RhNiFe (P3m1)

RhNiFe was modelled from CoNiCu (P3m1) by replacing Co by Rh, then replacing Cu by Fe.

Structure relaxed by r2SCAN in our DFT code. Also run on that structure: PBEsol+SOC (VASP). Relaxed separately: the hybrid HSE06 (our DFT code) and PBEsol (our DFT code).

Computing times, on virtual CPUs of a shared AMD EPYC server
Method | k-points | One run
r2SCAN (our DFT code) | 18×18×7 | 2 min on 1 CPU
PBEsol (our DFT code) | 18×18×7 | 92 s on 1 CPU
PBEsol+SOC (VASP) | 18×18×7 | not given
r2SCAN+rVV10 (our DFT code) | 18×18×7 | 89 s on 1 CPU
HSE06 (our DFT code) | 15×15×6 | 2 min on 8 CPUs
PBEsol+DMFT (w2dynamics) | 28×28×10 | not given
One run is the wall time to compute the 3-atom cell from scratch, at fixed geometry with those k-points, plus any analysis of its bands, orbitals and charges, which differs between methods. DMFT's k-points and times are for primitive cells, which can have fewer atoms, and one run covers its bands and all the iterations of its loop.

r2SCAN tends to overstate a metal's moments. HSE06 tends to make a metal's bands too wide and its moments too large, so a GGA is often nearer to measurement. The density of states is a broadened average over interpolated bands, and can be 20% or more from the value at the Fermi level itself. Bulk RhNiFe was computed with parallel spins. At its relaxed geometry under PBEsol, the lower of two antiparallel starts ends within 15 meV per magnetic atom, so the true order is left open. That test may not hold for r2SCAN, which finds much larger moments.

The crystal is trigonal, P3m1 (No. 156), with a = 2.632 Å, c = 6.195 Å. Its sites are Rh 1a (0, 0, 0.990); Ni 1b (1/3, 2/3, 0.338); Fe 1c (2/3, 1/3, 0.652).

Property | Method and value
Formation energy (eV/atom) | r2SCAN gives −0.008, HSE06 gives −0.179, PBEsol gives 0.050
Spin moment per atom (μB) | r2SCAN gives 1.45, HSE06 gives 1.70, PBEsol gives 1.14, PBEsol+SOC gives 1.22
Volume per atom (Å³) | r2SCAN gives 12.39, HSE06 gives 13.00, PBEsol gives 11.94
Bulk modulus (GPa) | PBEsol gives 208
Density of states at E_F (states/eV per atom) | r2SCAN gives 0.97, HSE06 gives 0.37, PBEsol gives 1.43, PBEsol+SOC gives 1.41
Shear modulus (GPa) | PBEsol gives 101
Debye temperature from elasticity (K) | PBEsol gives 460
Highest phonon at Γ (cm⁻¹) | r2SCAN gives 295, PBEsol gives 298

It has no band gap in r2SCAN, and the states at the Fermi level are mainly Ni d, Rh d and Fe d. It has none in HSE06 either. Dynamical mean-field theory (PBEsol+DMFT in w2dynamics; U = 6.6 eV and J = 0.82 eV on Fe d; U = 8.5 eV and J = 0.93 eV on Ni d; U = 4.5 eV and J = 0.67 eV on Rh d) describes the paramagnet at 600 K. Such results depend on U and J. The paramagnet is a bad metal, in which d electrons of Fe scatter too strongly to form quasiparticles, so it has no mass enhancement. It has unscreened d moments of up to 2.3 μB.

At 0 K, r2SCAN finds no imaginary vibration at the zone centre.